Relaxed structures from a DFT study of As on Cd's site in CdS (P63mc)

They can include metastable forms and reference structures, such as a clean host or a free molecule. Learned potentials proposed many of the starting structures, and made any amorphous part.

A periodic cell (AsCd23S24, charge +3), relaxed in r2SCAN+rVV10:
48
Lattice="8.2872 0 -6.7361 -4.1436 7.1769 -6.7361 4.1436 7.1769 6.7361" pbc="T T T"
S 4.109 4.785 -7.584
S 2.046 8.379 -7.628
S 6.192 8.353 -7.627
Cd 2.048 5.997 -6.719
Cd 6.104 6.002 -6.729
Cd 8.26 9.531 -6.719
Cd 4.125 9.554 -6.73
Cd 6.234 13.03 -6.729
Cd 4.058 2.479 -6.648
S 8.299 2.404 -4.517
S 2.061 6.003 -4.179
S 6.206 5.993 -4.233
S 8.294 9.55 -4.178
S 0.02 9.587 -4.233
S 4.151 9.579 -4.21
S 6.232 13.153 -4.235
S 4.137 2.424 -4.14
S -2.076 5.962 -4.14
Cd 0.027 4.752 -3.475
Cd 6.144 1.137 -3.403
Cd 4.137 4.838 -3.366
Cd 8.273 4.895 -3.401
Cd -1.96 8.343 -3.402
Cd 2.092 8.394 -3.365
Cd 6.207 8.383 -3.367
Cd 8.265 11.93 -3.372
Cd 0.061 11.958 -3.371
Cd 4.166 11.955 -3.365
S 8.294 4.771 -0.892
S 4.157 4.803 -0.841
S 2.024 8.314 -0.83
S 6.266 8.364 -0.83
S 0.003 11.924 -0.847
S 4.113 12.003 -0.829
S 1.798 1.319 -0.73
S 0.005 4.482 -0.728
S 10.614 8.534 -0.718
Cd 4.129 9.555 -0.108
As -0.002 2.388 -0.003
Cd 4.202 2.461 0.005
Cd 6.241 5.978 0.018
Cd 2.171 5.987 0.089
Cd 2.025 13.039 0.087
S 4.152 9.573 2.463
S 2.108 5.985 2.601
S 6.251 5.999 2.557
Cd 2.106 8.411 3.268
Cd 6.185 8.384 3.268

A periodic cell (AsCd23S24, charge +1), relaxed in r2SCAN+rVV10:
48
Lattice="8.2872 0 -6.7361 -4.1436 7.1769 -6.7361 4.1436 7.1769 6.7361" pbc="T T T"
S 4.128 4.775 -7.593
S 2.06 8.366 -7.629
S 6.207 8.374 -7.621
As 8.27 2.382 -6.752
Cd 2.059 5.978 -6.755
Cd 6.174 5.989 -6.773
Cd 4.13 9.556 -6.775
Cd 6.195 13.097 -6.767
S 8.306 2.392 -4.293
S 4.132 2.407 -4.201
S -2.056 5.967 -4.2
S 2.08 5.996 -4.218
S 6.215 5.994 -4.245
S 0.029 9.584 -4.229
S 4.155 9.58 -4.241
S 8.294 9.566 -4.213
S 6.226 13.15 -4.239
Cd 6.184 1.171 -3.421
Cd 0.034 4.786 -3.393
Cd 4.155 4.808 -3.394
Cd 8.287 4.839 -3.413
Cd -2.003 8.356 -3.408
Cd 2.103 8.386 -3.389
Cd 6.214 8.383 -3.395
Cd 0.031 11.965 -3.38
Cd 4.155 11.961 -3.392
Cd 8.289 11.956 -3.391
S 4.144 4.789 -0.859
S 8.262 4.768 -0.887
S 2.06 8.362 -0.853
S 6.195 8.364 -0.857
S 4.138 11.96 -0.854
S 2.033 1.211 -0.797
S 0.014 4.755 -0.817
S 10.35 8.371 -0.817
S -0.007 11.947 -0.847
Cd 4.179 2.419 -0.017
Cd 2.116 5.999 0.014
Cd 6.21 5.982 -0.008
Cd -0.008 9.55 -0.012
Cd 4.128 9.565 -0.019
Cd 8.223 9.581 0.003
Cd 2.063 13.101 0.007
S 2.097 5.991 2.541
S 6.23 5.999 2.529
S 4.149 9.578 2.528
Cd 2.08 8.391 3.346
Cd 6.207 8.382 3.357

A periodic cell (AsCd23S24, charge -1), relaxed in r2SCAN+rVV10:
48
Lattice="8.2872 0 -6.7361 -4.1436 7.1769 -6.7361 4.1436 7.1769 6.7361" pbc="T T T"
Cd 4.148 4.812 -10.079
Cd 2.086 8.338 -10.075
Cd 6.225 8.329 -10.068
S 4.112 4.849 -7.543
S 2.071 8.389 -7.544
S 6.196 8.354 -7.541
Cd 4.099 2.464 -6.751
Cd 6.301 5.936 -6.771
Cd 4.144 9.605 -6.758
Cd -2.253 6.035 -6.657
Cd 1.993 5.986 -6.73
Cd 6.341 13.198 -6.672
As 8.269 1.503 -6.523
S 8.303 2.347 -4.162
S 4.189 2.408 -4.217
S 2.082 5.98 -4.192
S 6.24 6.009 -4.208
S -0.01 9.555 -4.209
S 4.144 9.593 -4.206
S 8.284 9.605 -4.223
S -2.032 5.944 -4.142
S 6.175 13.126 -4.146
Cd 4.181 4.804 -3.38
Cd 8.321 4.795 -3.413
Cd 2.084 8.378 -3.384
Cd 6.226 8.4 -3.377
Cd 4.092 11.963 -3.296
Cd 0.044 4.809 -3.209
S 2.235 1.144 -0.919
S 8.357 4.799 -0.857
S 10.155 8.301 -0.93
S -0.019 11.881 -0.901
S 4.168 4.836 -0.845
S 2.084 8.371 -0.848
S 6.187 8.396 -0.839
S 4.044 11.987 -0.774
S 0.006 4.663 -0.746
Cd 1.997 5.954 -0.075
Cd 6.286 5.984 -0.05
Cd 4.162 2.465 -0.003
Cd -0.003 9.521 -0.026
Cd 4.125 9.594 0.007
S 2.092 6.006 2.48
S 6.218 5.99 2.492
S 4.164 9.613 2.536
Cd 4.139 4.792 3.308
Cd 2.089 8.403 3.302
Cd 6.234 8.396 3.304

A periodic cell (AsCd23S24, atomic moments summing to 0.5 μB), relaxed in r2SCAN+rVV10:
48
Lattice="8.2872 0 -6.7361 -4.1436 7.1769 -6.7361 4.1436 7.1769 6.7361" pbc="T T T"
Cd 4.178 4.792 -10.138
S 4.145 4.766 -7.6
S 2.061 8.359 -7.571
S 6.21 8.377 -7.59
Cd -2.055 6.046 -6.801
Cd 2.074 5.96 -6.766
Cd 6.194 5.988 -6.764
Cd 4.132 9.564 -6.768
Cd 6.245 13.114 -6.756
As 7.772 2.669 -6.55
S 4.155 2.381 -4.224
S -2.037 5.967 -4.243
S 2.111 5.978 -4.227
S 6.241 5.982 -4.23
S 0.045 9.569 -4.233
S 4.175 9.58 -4.229
S 8.31 9.573 -4.23
S 6.247 13.174 -4.223
S 8.332 2.387 -4.133
Cd 0.036 4.758 -3.46
Cd 6.214 1.202 -3.358
Cd 4.179 4.771 -3.396
Cd 8.304 4.816 -3.36
Cd -1.987 8.342 -3.392
Cd 2.113 8.374 -3.402
Cd 6.242 8.376 -3.402
Cd 0.037 11.953 -3.388
Cd 4.175 11.971 -3.394
Cd 2.11 1.186 -3.293
S 4.17 4.743 -0.861
S 0.002 4.841 -0.899
S 2.068 8.345 -0.863
S 10.265 8.32 -0.914
S 6.187 8.35 -0.869
S 0.028 11.947 -0.853
S 4.144 11.954 -0.858
S 1.959 1.251 -0.798
S 8.286 4.786 -0.834
Cd 4.079 2.328 -0.044
Cd 2.127 5.953 -0.032
Cd 6.207 5.972 -0.004
Cd 0.004 9.555 -0.031
Cd 4.128 9.56 -0.042
Cd 8.236 9.555 -0.02
S 2.098 5.958 2.502
S 6.24 5.992 2.527
S 4.193 9.543 2.494
Cd 2.108 8.368 3.273

A periodic cell (AsCd23S24, charge +2, atomic moments summing to 0.7 μB), relaxed in r2SCAN+rVV10:
48
Lattice="8.2872 0 -6.7361 -4.1436 7.1769 -6.7361 4.1436 7.1769 6.7361" pbc="T T T"
S 4.116 4.783 -7.58
S 2.047 8.374 -7.607
S 6.198 8.358 -7.606
Cd 4.084 2.443 -6.685
As 8.278 2.386 -6.739
Cd 2.049 5.987 -6.729
Cd 6.143 5.987 -6.736
Cd 8.271 9.537 -6.727
Cd 4.126 9.556 -6.735
Cd 6.226 13.078 -6.736
S 8.298 2.398 -4.347
S 4.138 2.415 -4.165
S -2.069 5.968 -4.165
S 2.068 5.997 -4.192
S 6.212 5.993 -4.223
S 0.018 9.583 -4.221
S 4.152 9.578 -4.209
S 8.296 9.559 -4.19
S 6.229 13.155 -4.223
Cd 6.17 1.159 -3.394
Cd 0.025 4.764 -3.436
Cd 4.143 4.824 -3.373
Cd 8.28 4.858 -3.392
Cd -1.993 8.354 -3.391
Cd 2.091 8.387 -3.372
Cd 6.216 8.382 -3.375
Cd 8.277 11.942 -3.373
Cd 0.046 11.961 -3.371
Cd 4.162 11.96 -3.37
S 8.287 4.776 -0.87
S 1.931 1.251 -0.779
S 0.002 4.637 -0.784
S 4.152 4.797 -0.843
S 2.043 8.335 -0.836
S 6.24 8.366 -0.838
S 10.476 8.448 -0.776
S -0.002 11.932 -0.841
S 4.122 11.981 -0.835
Cd 4.132 9.557 -0.068
Cd 4.175 2.441 0.002
Cd 6.228 5.981 0.01
Cd 2.135 5.983 0.053
Cd 2.039 13.078 0.052
S 6.241 5.995 2.546
S 4.152 9.574 2.491
S 2.099 5.985 2.574
Cd 2.099 8.399 3.303
Cd 6.195 8.382 3.305

A periodic cell (AsCd23S24, atomic moments summing to 0.5 μB), relaxed in r2SCAN+rVV10:
48
Lattice="8.2872 0 -6.7361 -4.1436 7.1769 -6.7361 4.1436 7.1769 6.7361" pbc="T T T"
Cd 4.196 4.76 -10.096
Cd 2.179 8.381 -10.103
Cd 6.2 8.375 -10.088
S 4.186 4.742 -7.554
S 2.09 8.339 -7.553
S 6.249 8.332 -7.541
Cd 2.117 5.952 -6.729
Cd 6.23 5.953 -6.68
Cd 0.059 9.547 -6.668
Cd 4.171 9.516 -6.725
Cd 6.235 13.068 -6.679
S 4.201 2.362 -4.173
S 8.335 2.363 -4.249
S 6.28 5.949 -4.157
S -2.029 5.969 -4.176
S 2.14 5.955 -4.191
S 4.189 9.542 -4.179
S 8.321 9.547 -4.187
S 6.259 13.139 -4.157
S 0.04 9.523 -4.149
Cd 0.055 4.781 -3.395
Cd 4.204 4.751 -3.354
Cd 8.335 4.679 -3.345
Cd 2.127 8.339 -3.345
Cd 6.258 8.345 -3.35
Cd 0.046 11.921 -3.346
Cd 4.194 11.931 -3.343
S 0.039 4.821 -0.852
S 2.15 1.137 -0.828
S 4.178 4.74 -0.813
S 8.31 4.734 -0.802
S 2.109 8.327 -0.807
S 6.229 8.327 -0.809
S 10.297 8.279 -0.841
S 0.026 11.919 -0.808
S 4.188 11.924 -0.805
As -0.006 2.352 -0.507
Cd 6.25 5.936 0.022
Cd 0.031 9.517 0.014
Cd 4.173 9.536 0.032
Cd 8.272 9.544 0.044
Cd 2.101 13.088 0.034
Cd 2.14 5.95 0.052
S 2.11 5.93 2.571
S 6.256 5.939 2.556
S 4.186 9.541 2.568
Cd 2.096 8.326 3.351
Cd 6.275 8.335 3.359

A periodic cell (AsCd23S24, atomic moments summing to 0.5 μB), relaxed in r2SCAN+rVV10:
48
Lattice="8.2872 0 -6.7361 -4.1436 7.1769 -6.7361 4.1436 7.1769 6.7361" pbc="T T T"
S 4.105 4.824 -7.553
S 2.087 8.386 -7.603
S 6.171 8.398 -7.629
Cd 6.225 6.002 -6.782
Cd 8.242 9.545 -6.755
Cd 4.039 2.457 -6.705
Cd 2.028 6.013 -6.725
Cd 4.133 9.588 -6.742
As 8.293 1.763 -6.586
S 4.13 2.421 -4.18
S 8.267 2.433 -4.248
S -2.088 5.943 -4.177
S 2.044 6.009 -4.193
S 6.174 6.016 -4.23
S -0.006 9.582 -4.193
S 4.128 9.585 -4.211
S 8.262 9.585 -4.21
S 6.191 13.169 -4.216
Cd 6.196 1.199 -3.394
Cd 4.121 4.822 -3.363
Cd 8.268 4.868 -3.425
Cd -2.077 8.352 -3.429
Cd 6.194 8.392 -3.365
Cd 2.088 1.183 -3.338
Cd 2.068 8.392 -3.338
Cd 4.132 11.964 -3.349
Cd 8.246 11.968 -3.347
Cd 0.005 4.821 -3.24
S 8.258 4.782 -0.882
S 2.254 1.061 -0.83
S 4.097 4.799 -0.826
S 6.199 8.334 -0.83
S 2.07 8.401 -0.803
S 10.224 8.377 -0.832
S 4.171 11.884 -0.819
S -0.041 11.954 -0.826
S -0.035 4.723 -0.742
Cd 4.195 2.43 0.009
Cd 6.193 5.944 0.001
Cd 1.994 5.982 -0.015
Cd 10.316 5.975 -0.013
Cd 2.08 13.019 0.033
Cd 4.164 9.516 0.076
S 2.086 6.024 2.538
S 6.21 5.974 2.535
S 4.173 9.601 2.609
Cd 2.067 8.423 3.342
Cd 4.136 4.796 3.374

A periodic cell (AsCd23S24, charge -1), relaxed in r2SCAN+rVV10:
48
Lattice="8.2872 0 -6.7361 -4.1436 7.1769 -6.7361 4.1436 7.1769 6.7361" pbc="T T T"
Cd 4.171 4.827 -10.058
Cd 2.149 8.337 -10.119
S 2.144 8.376 -7.581
S 4.094 4.866 -7.53
S 6.258 8.415 -7.523
Cd 4.208 2.459 -6.798
Cd 6.278 5.987 -6.796
Cd 6.134 13.04 -6.757
Cd 1.927 5.981 -6.738
Cd 4.177 9.588 -6.716
Cd -2.561 6.309 -6.524
S 4.273 2.44 -4.265
S 8.394 2.328 -4.218
S 2.105 6.003 -4.195
S 6.261 6.04 -4.23
S 0.06 9.588 -4.221
S 4.192 9.637 -4.18
S 8.355 9.607 -4.179
S 6.21 13.122 -4.206
S -1.996 5.96 -4.088
Cd 2.166 1.258 -3.495
Cd 8.337 4.784 -3.511
Cd 4.203 4.823 -3.407
Cd 2.134 8.397 -3.374
Cd 6.27 8.416 -3.369
Cd -1.97 8.351 -3.302
Cd 0.086 4.797 -3.209
Cd 4.13 12.014 -3.234
S 2.421 1.235 -1.011
S 8.218 4.743 -0.941
S 4.169 4.891 -0.872
S 10.294 8.238 -0.857
S -0.067 11.905 -0.887
S 2.135 8.414 -0.84
S 6.223 8.468 -0.832
S 0.008 4.736 -0.738
S 3.918 12.097 -0.733
Cd 2.013 6.002 -0.071
Cd 6.247 6.058 -0.054
Cd 4.297 2.533 -0.016
Cd 0.071 9.565 0.019
Cd 4.154 9.711 -0.01
As 0.153 1.57 0.153
S 2.127 6.014 2.485
S 6.258 6.013 2.48
S 4.2 9.618 2.53
Cd 4.191 4.817 3.325
Cd 2.151 8.392 3.355

A periodic cell (AsCd23S24, charge -1), relaxed in r2SCAN+rVV10:
48
Lattice="8.2872 0 -6.7361 -4.1436 7.1769 -6.7361 4.1436 7.1769 6.7361" pbc="T T T"
Cd 4.163 4.815 -10.119
Cd 2.108 8.329 -10.145
S 4.102 4.855 -7.585
S 2.124 8.367 -7.611
S 6.233 8.379 -7.572
Cd 4.152 2.455 -6.831
Cd 1.95 5.966 -6.796
Cd 6.293 5.95 -6.832
Cd 4.168 9.578 -6.764
Cd 6.215 13.069 -6.766
Cd -2.413 6.193 -6.647
S 4.235 2.417 -4.297
S 2.095 5.987 -4.255
S 6.242 6.019 -4.267
S 0.017 9.557 -4.263
S 8.339 2.327 -4.248
S -2.005 5.938 -4.163
S 4.16 9.616 -4.224
S 8.32 9.595 -4.232
S 6.187 13.109 -4.224
Cd 8.318 4.77 -3.527
Cd 4.181 4.804 -3.446
Cd -2.027 8.33 -3.362
Cd 2.1 8.377 -3.42
Cd 6.237 8.401 -3.416
Cd 0.081 4.796 -3.254
Cd 4.1 11.993 -3.294
S 2.375 1.193 -1.056
S 8.276 4.744 -0.963
S 4.175 4.858 -0.909
S 10.242 8.25 -0.902
S 2.116 8.367 -0.889
S 6.2 8.427 -0.877
S -0.038 11.871 -0.936
S 0.009 4.687 -0.786
S 3.946 12.047 -0.785
Cd 4.251 2.492 -0.06
Cd 2.014 5.947 -0.1
Cd 6.274 6.01 -0.107
Cd 4.127 9.652 -0.052
Cd 0.048 9.52 -0.034
As 0.104 1.475 0.15
S 6.232 5.989 2.432
S 2.109 6.003 2.451
S 4.163 9.611 2.484
Cd 6.262 8.415 3.191
Cd 4.167 4.787 3.272
Cd 2.118 8.387 3.316

A periodic cell (AsCd47S48, charge +3), relaxed in r2SCAN+rVV10:
96
Lattice="0 0 13.4722 12.4308 7.1769 0 0 14.3539 0" pbc="T T T"
Cd 4.224 2.481 0.038
Cd 6.231 5.985 0.015
Cd 6.185 13.163 0.015
Cd 10.225 13.175 0.04
Cd 12.428 16.709 0.014
Cd 10.39 20.192 0.043
Cd 2.196 5.997 0.069
Cd 8.191 9.664 0.07
Cd 2.02 13.018 0.07
S -0.001 2.389 2.216
S 4.16 2.422 2.533
S 6.23 5.987 2.537
S 0.003 9.553 2.536
S 4.147 9.568 2.516
S 10.329 13.15 2.534
S 6.204 13.162 2.537
S 8.291 16.744 2.506
S 10.382 20.305 2.535
S 2.104 5.972 2.557
S 8.281 9.598 2.558
S 2.051 13.135 2.558
Cd 4.191 4.802 3.424
Cd 10.254 8.299 3.351
Cd 2.085 8.398 3.392
Cd 6.191 8.368 3.393
Cd 4.16 11.938 3.392
Cd 8.251 11.99 3.426
Cd 12.425 12.09 3.352
Cd 2.194 15.491 3.353
Cd 6.243 15.548 3.381
Cd 10.35 15.569 3.381
Cd 8.277 19.115 3.383
Cd 12.427 19.088 3.426
S 2.064 1.202 5.855
S 0.001 4.771 5.855
S 4.146 4.78 5.94
S 2.078 8.368 5.913
S 6.219 8.378 5.914
S 10.372 8.377 5.853
S 4.137 11.959 5.913
S 8.291 11.962 5.941
S 10.358 15.539 5.904
S 6.211 15.553 5.904
S 8.298 19.139 5.906
S 12.429 19.137 5.942
Cd 0.002 2.391 6.669
Cd 2.072 5.982 6.722
Cd 6.228 5.984 6.727
Cd 10.355 5.983 6.734
Cd -0.001 9.555 6.727
Cd 4.146 9.568 6.746
Cd 8.289 9.564 6.725
Cd 2.075 13.158 6.726
Cd 6.207 13.162 6.727
Cd 10.365 13.159 6.733
Cd 4.147 16.739 6.732
Cd 8.289 16.744 6.724
S 0.004 2.39 9.22
S 2.071 5.977 9.282
S 6.231 5.988 9.261
S 10.362 5.993 9.293
S 0.005 9.552 9.262
S 4.147 9.567 9.286
S 8.297 9.562 9.285
S 10.374 13.146 9.293
S 2.075 13.164 9.286
S 6.205 13.16 9.262
S 4.138 16.739 9.291
S 8.292 16.742 9.266
Cd 2.061 1.198 9.976
Cd 0.013 4.767 9.973
Cd 4.17 4.796 10.039
Cd 10.374 8.386 9.979
Cd 0.003 11.934 10.036
Cd 8.268 11.971 10.037
Cd 2.077 8.381 10.088
Cd 6.21 8.368 10.087
Cd 4.153 11.953 10.087
Cd 6.232 15.544 10.072
Cd 10.36 15.557 10.073
Cd 8.282 19.127 10.07
S 4.159 4.794 12.587
S 8.3 4.806 12.619
S 2.055 8.324 12.633
S 6.253 8.372 12.633
S 4.109 11.986 12.633
S 8.255 11.965 12.586
S 6.171 15.546 12.62
S 10.371 15.506 12.62
S 12.427 19.101 12.585
S 1.81 1.332 12.739
S 0.003 4.481 12.739
S 10.613 8.519 12.744
Cd 8.283 16.735 13.449
As -0.001 2.385 13.463
Cd 4.141 9.561 13.459

A periodic cell (AsCd47S48, charge +1), relaxed in r2SCAN+rVV10:
96
Lattice="0 0 13.4722 12.4308 7.1769 0 0 14.3539 0" pbc="T T T"
Cd 4.18 2.417 0.009
Cd 2.116 6.003 0.022
Cd 8.238 9.589 0.015
Cd 2.057 13.104 0.023
Cd 6.209 13.153 -0.001
Cd 10.316 13.165 0
Cd 10.352 20.278 0.002
S 0.014 2.392 2.431
S 4.151 2.401 2.535
S 2.083 5.978 2.542
S 6.229 5.987 2.532
S 0.003 9.566 2.532
S 4.148 9.571 2.531
S 8.296 9.577 2.536
S 10.36 13.149 2.526
S 2.069 13.157 2.542
S 6.215 13.161 2.533
S 8.296 16.746 2.526
S 10.371 20.333 2.527
Cd 10.336 8.352 3.348
Cd 0.001 4.826 3.355
Cd 4.165 4.793 3.386
Cd 2.076 8.386 3.38
Cd 6.213 8.373 3.381
Cd 0 11.951 3.384
Cd 4.155 11.957 3.382
Cd 8.283 11.971 3.382
Cd 2.121 15.533 3.359
Cd 6.232 15.549 3.377
Cd 10.363 15.551 3.373
Cd 8.291 19.133 3.375
S 2.065 1.207 5.881
S 0.005 4.77 5.877
S 4.144 4.779 5.916
S 2.073 8.374 5.913
S 6.223 8.377 5.913
S 10.38 8.384 5.872
S 0.003 11.972 5.914
S 4.143 11.97 5.915
S 8.3 11.963 5.912
S 10.366 15.542 5.906
S 6.214 15.552 5.909
S 8.298 19.143 5.908
Cd 0.005 2.393 6.73
Cd 2.07 5.98 6.729
Cd 6.221 5.981 6.73
Cd 10.363 5.995 6.734
Cd 0 9.574 6.733
Cd 4.147 9.573 6.737
Cd 8.302 9.568 6.727
Cd 2.074 13.17 6.738
Cd 6.223 13.158 6.734
Cd 10.373 13.154 6.739
Cd 4.142 16.741 6.742
Cd 8.293 16.746 6.727
S 0.002 2.396 9.275
S 4.133 2.388 9.29
S 2.074 5.98 9.277
S 6.228 5.986 9.266
S 10.366 6 9.279
S 0.005 9.569 9.269
S 4.147 9.576 9.273
S 8.301 9.567 9.273
S 10.38 13.147 9.285
S 2.073 13.175 9.285
S 6.219 13.16 9.27
S 8.293 16.745 9.263
Cd 2.067 1.2 10.093
Cd 0.02 4.786 10.088
Cd 4.159 4.79 10.079
Cd 2.076 8.381 10.092
Cd 6.218 8.377 10.085
Cd 10.362 8.384 10.088
Cd 0.002 11.96 10.079
Cd 4.148 11.966 10.089
Cd 8.29 11.964 10.077
Cd 6.223 15.55 10.084
Cd 10.364 15.55 10.081
Cd 8.294 19.137 10.079
S 4.135 4.779 12.62
S 8.281 4.782 12.623
S 2.058 8.367 12.633
S 6.215 8.369 12.629
S 4.129 11.974 12.632
S 8.285 11.954 12.618
S 6.201 15.539 12.626
S 10.361 15.532 12.623
S 12.427 19.137 12.62
S 2.034 1.21 12.685
S 0.008 4.754 12.676
S 10.366 8.375 12.67
Cd 6.215 5.978 13.47
Cd 4.136 9.571 13.466
As 12.427 9.565 13.451
Cd 8.284 16.734 13.461
Cd 12.422 16.738 13.471

A periodic cell (AsCd47S48, charge -1), relaxed in r2SCAN+rVV10:
96
Lattice="0 0 13.4722 12.4308 7.1769 0 0 14.3539 0" pbc="T T T"
Cd 4.228 2.504 0.001
Cd 8.307 9.626 0.004
Cd 8.282 16.712 0.013
As 0.13 1.521 0.16
Cd 1.56 13.433 0.186
S 0.038 2.282 2.523
S 2.069 5.971 2.486
S 6.215 5.966 2.534
S 0.003 9.537 2.532
S 4.156 9.518 2.527
S 8.317 9.542 2.548
S 6.216 13.119 2.514
S 10.332 13.137 2.493
S 4.135 16.724 2.54
S 10.336 20.263 2.522
S 2.093 13.088 2.647
S 8.285 16.712 2.553
Cd 12.418 11.91 3.208
Cd 4.124 4.779 3.339
Cd 6.206 15.506 3.35
Cd 2.077 8.344 3.372
Cd 10.373 8.292 3.357
Cd 6.233 8.354 3.376
Cd 4.187 11.893 3.378
Cd 8.287 11.944 3.375
Cd 2.106 15.48 3.437
Cd 10.366 15.511 3.367
Cd 8.265 19.103 3.384
Cd 12.412 19.102 3.389
S 12.402 11.926 5.793
S 4.129 4.79 5.883
S 10.342 8.344 5.898
S 2.071 8.353 5.916
S 6.2 8.367 5.921
S 4.135 11.933 5.919
S 8.261 11.942 5.918
S 6.211 15.496 5.894
S 10.344 15.518 5.905
S 8.252 19.106 5.924
S 12.383 19.109 5.926
S 2.069 15.538 5.961
Cd 2.016 5.937 6.716
Cd 12.401 9.571 6.722
Cd 2.048 13.116 6.714
Cd 10.365 13.109 6.721
Cd 8.268 16.705 6.743
Cd 12.416 16.71 6.736
Cd 4.173 16.751 6.695
Cd 6.188 5.976 6.752
Cd 10.317 5.961 6.755
Cd 4.129 9.555 6.787
Cd 8.281 9.55 6.75
Cd 6.186 13.123 6.794
S 4.19 2.422 9.218
S 12.391 9.613 9.25
S 2.035 13.167 9.24
S 2.037 5.955 9.251
S 6.195 5.998 9.286
S 10.327 5.974 9.284
S 0 9.538 9.265
S 4.133 9.61 9.319
S 8.292 9.566 9.281
S 6.144 13.132 9.324
S 10.34 13.136 9.256
S 8.268 16.73 9.274
Cd 2.066 1.251 9.96
Cd 4.118 4.786 10.11
Cd 8.257 4.769 10.107
Cd 2.078 8.342 10.096
Cd 6.21 8.392 10.118
Cd 10.375 8.373 10.122
Cd 8.261 11.965 10.107
Cd 6.198 15.536 10.131
Cd 10.352 15.527 10.086
Cd 12.419 19.123 10.06
Cd 4.053 11.993 10.247
Cd 12.403 11.986 10.23
S 2.389 15.535 12.435
S 8.162 4.737 12.633
S 4.117 4.87 12.638
S 10.248 8.241 12.641
S 2.096 8.358 12.625
S 8.196 12.003 12.64
S 10.334 15.547 12.615
S 12.332 19.026 12.58
S 6.196 8.461 12.652
S 12.358 11.884 12.694
S 3.858 12.065 12.749
S 6.23 15.524 12.656
Cd 1.934 5.95 13.4
Cd 4.105 9.674 13.448
Cd 6.037 13.113 13.432
Cd 10.354 13.14 13.394
Cd 10.277 20.205 13.443
Cd 6.178 6.075 13.463
Cd 0.011 9.488 13.458

A periodic cell (AsCd47S48, atomic moments summing to 0.5 μB), relaxed in r2SCAN+rVV10:
96
Lattice="0 0 13.4722 12.4308 7.1769 0 0 14.3539 0" pbc="T T T"
Cd 10.372 20.288 0.002
As 11.865 9.878 0.219
S 2.063 5.976 2.534
S 6.214 5.982 2.532
S 10.362 6.001 2.534
S 4.14 9.569 2.532
S 8.282 9.568 2.53
S 2.075 13.144 2.513
S 6.212 13.159 2.534
S 10.356 13.161 2.531
S 4.163 16.752 2.519
S 8.292 16.752 2.534
S 12.426 16.754 2.532
S 0.028 2.387 2.624
Cd 4.143 4.78 3.362
Cd 8.29 4.791 3.358
Cd 2.066 8.377 3.355
Cd 6.205 8.371 3.364
Cd 10.337 8.382 3.394
Cd 0.005 11.972 3.359
Cd 4.138 11.961 3.364
Cd 8.282 11.964 3.361
Cd 12.42 11.992 3.394
Cd 2.138 15.514 3.361
Cd 6.222 15.553 3.366
Cd 10.359 15.557 3.363
S 4.143 4.778 5.9
S 8.286 4.783 5.896
S 2.067 8.375 5.893
S 6.207 8.37 5.902
S 10.351 8.373 5.923
S 0.007 11.964 5.897
S 4.139 11.963 5.902
S 8.284 11.965 5.898
S 12.429 11.971 5.922
S 2.081 15.544 5.895
S 6.216 15.55 5.904
S 10.359 15.554 5.901
Cd 0.014 2.386 6.72
Cd 2.084 5.988 6.732
Cd 6.214 5.977 6.731
Cd -0.001 9.573 6.732
Cd 4.137 9.572 6.732
Cd 8.271 9.575 6.733
Cd 2.073 13.161 6.747
Cd 6.209 13.159 6.735
Cd 10.348 13.166 6.739
Cd 4.144 16.741 6.745
Cd 8.285 16.746 6.736
Cd 10.361 20.322 6.728
S 0.027 2.37 9.257
S 2.086 5.982 9.272
S 6.218 5.977 9.269
S -0.001 9.568 9.269
S 4.139 9.574 9.269
S 8.278 9.57 9.271
S 2.069 13.17 9.277
S 6.212 13.158 9.27
S 10.354 13.154 9.279
S 4.131 16.735 9.275
S 8.283 16.74 9.273
S 10.361 20.318 9.264
Cd 0.01 4.764 10.033
Cd 10.372 8.371 10.031
Cd 4.152 4.771 10.104
Cd 2.07 8.375 10.102
Cd 6.207 8.369 10.098
Cd 0.009 11.961 10.105
Cd 4.136 11.966 10.105
Cd 8.278 11.961 10.104
Cd 6.207 15.549 10.11
Cd 10.358 15.551 10.101
Cd 8.287 19.133 10.103
Cd 2.087 15.541 10.21
S 4.146 4.753 12.641
S 8.282 4.781 12.639
S 10.255 8.316 12.581
S 2.05 8.358 12.637
S 6.165 8.359 12.636
S 0.012 11.952 12.641
S 4.12 11.961 12.641
S 8.269 11.956 12.642
S 12.418 12.037 12.592
S 6.196 15.547 12.644
S 10.337 15.565 12.637
S 1.916 1.274 12.703
Cd 2.067 13.241 13.431
Cd 4.058 16.683 13.44
Cd 2.11 5.97 13.47
Cd 6.205 5.965 13.466
Cd 4.108 9.576 13.467
Cd 8.222 9.562 13.468
Cd 6.191 13.158 13.465
Cd 10.319 13.181 13.468
Cd 8.258 16.744 13.469
Cd 12.42 16.742 13.466
